Relaxed structures: TaNb2Mo3

Films of TaNb2Mo3 with (010) faces were cut to different thicknesses. Each has the bulk's composition, and bare surfaces. Indices refer to the conventional cell of the ordered crystal (Amm2). The in-plane lattice was held at the bulk's, and all atoms relaxed.

TaNb2Mo3 (Amm2), relaxed in r2SCAN:
{"group": "Amm2", "cell": {"a": 4.588, "b": 3.213, "c": 13.583}, "sites": [["Mo", "2a", 0, 0, 0.3373], ["Mo", "2a", 0, 0, 0.9967], ["Mo", "2b", 0.5, 0, 0.5005], ["Nb", "2b", 0.5, 0, 0.1621], ["Nb", "2b", 0.5, 0, 0.8362], ["Ta", "2a", 0, 0, 0.6671]]}

TaNb2Mo3 (Amm2), relaxed in PBEsol:
{"group": "Amm2", "cell": {"a": 4.547, "b": 3.191, "c": 13.494}, "sites": [["Mo", "2a", 0, 0, 0.337], ["Mo", "2a", 0, 0, 0.9969], ["Mo", "2b", 0.5, 0, 0.5004], ["Nb", "2b", 0.5, 0, 0.1627], ["Nb", "2b", 0.5, 0, 0.8361], ["Ta", "2a", 0, 0, 0.667]]}

The (010) surface of TaNb2Mo3 (Amm2), 4.8 Å film, relaxed in r2SCAN:
18
Lattice="13.5827 0 0 0 4.5876 0 0 0 16.1919" pbc="T T F"
Nb 4.905 2.294 6.525
Mo 6.637 0 6.63
Ta 11.16 0 6.649
Nb 9.01 2.294 6.605
Mo 1.918 0 6.774
Mo 0.308 2.294 6.79
Ta 4.578 0 8.096
Mo 8.979 0 8.096
Mo 13.383 0 8.096
Nb 2.519 2.294 8.096
Mo 6.867 2.294 8.096
Nb 11.25 2.294 8.096
Mo 1.918 0 9.418
Mo 0.308 2.294 9.401
Ta 11.16 0 9.543
Mo 6.637 0 9.562
Nb 9.01 2.294 9.587
Nb 4.905 2.294 9.667

The (010) surface of TaNb2Mo3 (Amm2), 4.8 Å film, relaxed in PBEsol:
18
Lattice="13.4943 0 0 0 4.5471 0 0 0 16.1919" pbc="T T F"
Nb 4.868 2.274 6.54
Mo 6.616 0 6.636
Ta 11.085 0 6.647
Nb 8.943 2.274 6.602
Mo 1.912 0 6.781
Mo 0.296 2.274 6.794
Ta 4.545 0 8.096
Mo 8.919 0 8.096
Mo 13.286 0 8.096
Nb 2.509 2.274 8.096
Mo 6.829 2.274 8.096
Nb 11.175 2.274 8.096
Mo 1.912 0 9.411
Mo 0.296 2.274 9.398
Ta 11.085 0 9.545
Mo 6.616 0 9.556
Nb 8.943 2.274 9.59
Nb 4.868 2.274 9.652

The (010) surface of TaNb2Mo3 (Amm2), 6.4 Å film, relaxed in r2SCAN:
24
Lattice="13.5827 0 0 0 4.5876 0 0 0 17.7878" pbc="T T F"
Nb 4.827 2.294 6.435
Mo 1.895 0 6.647
Mo 6.513 0 6.607
Ta 11.347 0 6.623
Nb 8.974 2.294 6.567
Mo 0.342 2.294 6.661
Mo 9.042 0 7.981
Mo 6.816 2.294 8.042
Nb 11.386 2.294 8.043
Mo 0.01 0 8.14
Ta 4.458 0 8.098
Nb 2.304 2.294 8.141
Mo 6.801 0 9.648
Nb 9.095 2.294 9.646
Ta 11.249 0 9.69
Mo 0.024 2.294 9.746
Nb 4.595 2.294 9.745
Mo 2.251 0 9.807
Mo 8.687 0 11.141
Mo 7.134 2.294 11.127
Ta 4.556 0 11.165
Mo 13.304 0 11.181
Nb 2.183 2.294 11.221
Nb 11.618 2.294 11.353

The (010) surface of TaNb2Mo3 (Amm2), 6.4 Å film, relaxed in PBEsol:
24
Lattice="13.4943 0 0 0 4.5471 0 0 0 17.7878" pbc="T T F"
Nb 4.828 2.274 6.464
Mo 1.884 0 6.648
Mo 6.513 0 6.627
Ta 11.244 0 6.621
Nb 8.902 2.274 6.581
Mo 0.323 2.274 6.659
Mo 8.977 0 8.008
Ta 4.426 0 8.1
Mo 13.488 0 8.134
Nb 2.292 2.274 8.132
Mo 6.782 2.274 8.079
Nb 11.306 2.274 8.053
Mo 6.741 0 9.654
Ta 11.173 0 9.688
Mo 0.035 2.274 9.709
Nb 4.559 2.274 9.735
Nb 9.039 2.274 9.656
Mo 2.23 0 9.779
Mo 8.631 0 11.14
Mo 7.071 2.274 11.129
Ta 4.497 0 11.167
Mo 13.26 0 11.161
Nb 2.155 2.274 11.207
Nb 11.575 2.274 11.323

The (010) surface of TaNb2Mo3 (Amm2), 8.0 Å film, relaxed in r2SCAN:
30
Lattice="13.5827 0 0 0 4.5876 0 0 0 19.3838" pbc="T T F"
Nb 4.831 2.294 6.482
Mo 1.908 0 6.631
Ta 11.285 0 6.632
Nb 9.011 2.294 6.602
Mo 6.606 0 6.662
Mo 0.29 2.294 6.658
Mo 9.033 0 8.043
Nb 11.348 2.294 8.029
Ta 4.507 0 8.062
Mo 13.577 0 8.111
Nb 2.289 2.294 8.083
Mo 6.818 2.294 8.075
Mo 2.176 0 9.692
Mo 6.823 0 9.692
Ta 11.27 0 9.692
Mo 0.006 2.294 9.692
Nb 4.637 2.294 9.692
Nb 9.033 2.294 9.692
Ta 4.507 0 11.322
Mo 9.033 0 11.341
Mo 13.577 0 11.272
Nb 2.289 2.294 11.301
Mo 6.818 2.294 11.309
Nb 11.348 2.294 11.355
Mo 6.606 0 12.722
Mo 0.29 2.294 12.726
Mo 1.908 0 12.753
Ta 11.285 0 12.752
Nb 9.011 2.294 12.782
Nb 4.831 2.294 12.902

The (010) surface of TaNb2Mo3 (Amm2), 8.0 Å film, relaxed in PBEsol:
30
Lattice="13.4943 0 0 0 4.5471 0 0 0 19.3838" pbc="T T F"
Nb 4.79 2.274 6.511
Ta 11.223 0 6.638
Nb 8.939 2.274 6.612
Mo 1.912 0 6.66
Mo 6.596 0 6.692
Mo 0.263 2.274 6.686
Nb 11.267 2.274 8.036
Ta 4.475 0 8.067
Mo 8.974 0 8.052
Mo 13.483 0 8.123
Nb 2.278 2.274 8.088
Mo 6.777 2.274 8.091
Mo 2.164 0 9.692
Mo 6.78 0 9.692
Ta 11.197 0 9.692
Mo 0.004 2.274 9.692
Nb 4.597 2.274 9.692
Nb 8.975 2.274 9.692
Ta 4.475 0 11.317
Mo 8.974 0 11.332
Mo 13.483 0 11.261
Nb 2.278 2.274 11.296
Mo 6.777 2.274 11.293
Nb 11.267 2.274 11.347
Mo 1.912 0 12.724
Mo 6.596 0 12.691
Ta 11.223 0 12.746
Mo 0.263 2.274 12.698
Nb 8.939 2.274 12.772
Nb 4.79 2.274 12.873

The (010) surface of TaNb2Mo3 (Amm2), 9.6 Å film, relaxed in r2SCAN:
36
Lattice="13.5827 0 0 0 4.5876 0 0 0 20.9797" pbc="T T F"
Nb 4.867 2.294 6.453
Mo 1.86 0 6.594
Mo 6.601 0 6.625
Ta 11.264 0 6.615
Mo 0.304 2.294 6.621
Nb 9.042 2.294 6.575
Ta 4.5 0 8.046
Mo 9.027 0 8.041
Mo 0.007 0 8.127
Nb 2.27 2.294 8.093
Mo 6.819 2.294 8.071
Nb 11.361 2.294 8.051
Nb 4.626 2.294 9.631
Mo 2.195 0 9.685
Mo 6.825 0 9.683
Ta 11.276 0 9.674
Nb 9.027 2.294 9.677
Mo 13.581 2.294 9.696
Mo 0.034 0 11.297
Ta 4.485 0 11.306
Mo 8.986 0 11.294
Nb 2.236 2.294 11.303
Mo 6.79 2.294 11.283
Nb 11.417 2.294 11.349
Mo 2.235 0 12.938
Mo 6.799 0 12.853
Ta 11.291 0 12.934
Mo 0.028 2.294 12.908
Nb 4.57 2.294 12.929
Nb 9.061 2.294 12.887
Ta 4.472 0 14.364
Mo 8.652 0 14.386
Mo 13.392 0 14.355
Nb 2.251 2.294 14.405
Mo 7.095 2.294 14.359
Nb 11.659 2.294 14.527

The (010) surface of TaNb2Mo3 (Amm2), 9.6 Å film, relaxed in PBEsol:
36
Lattice="13.4943 0 0 0 4.5471 0 0 0 20.9797" pbc="T T F"
Nb 4.849 2.274 6.484
Mo 1.844 0 6.619
Ta 11.194 0 6.624
Mo 0.275 2.274 6.649
Nb 8.971 2.274 6.59
Mo 6.604 0 6.661
Ta 4.47 0 8.055
Mo 8.971 0 8.062
Mo 13.489 0 8.146
Nb 2.26 2.274 8.099
Mo 6.78 2.274 8.101
Nb 11.279 2.274 8.068
Nb 4.584 2.274 9.629
Mo 2.185 0 9.677
Mo 6.78 0 9.689
Ta 11.202 0 9.68
Nb 8.969 2.274 9.68
Mo 13.491 2.274 9.692
Mo 0.033 0 11.291
Ta 4.455 0 11.299
Mo 8.933 0 11.303
Nb 2.221 2.274 11.299
Mo 6.744 2.274 11.287
Nb 11.331 2.274 11.351
Mo 6.741 0 12.833
Mo 2.223 0 12.917
Ta 11.217 0 12.924
Mo 0.033 2.274 12.878
Nb 4.532 2.274 12.912
Nb 9.007 2.274 12.88
Mo 13.352 0 14.318
Mo 7.022 2.274 14.331
Ta 4.447 0 14.356
Mo 8.591 0 14.361
Nb 2.224 2.274 14.389
Nb 11.596 2.274 14.496
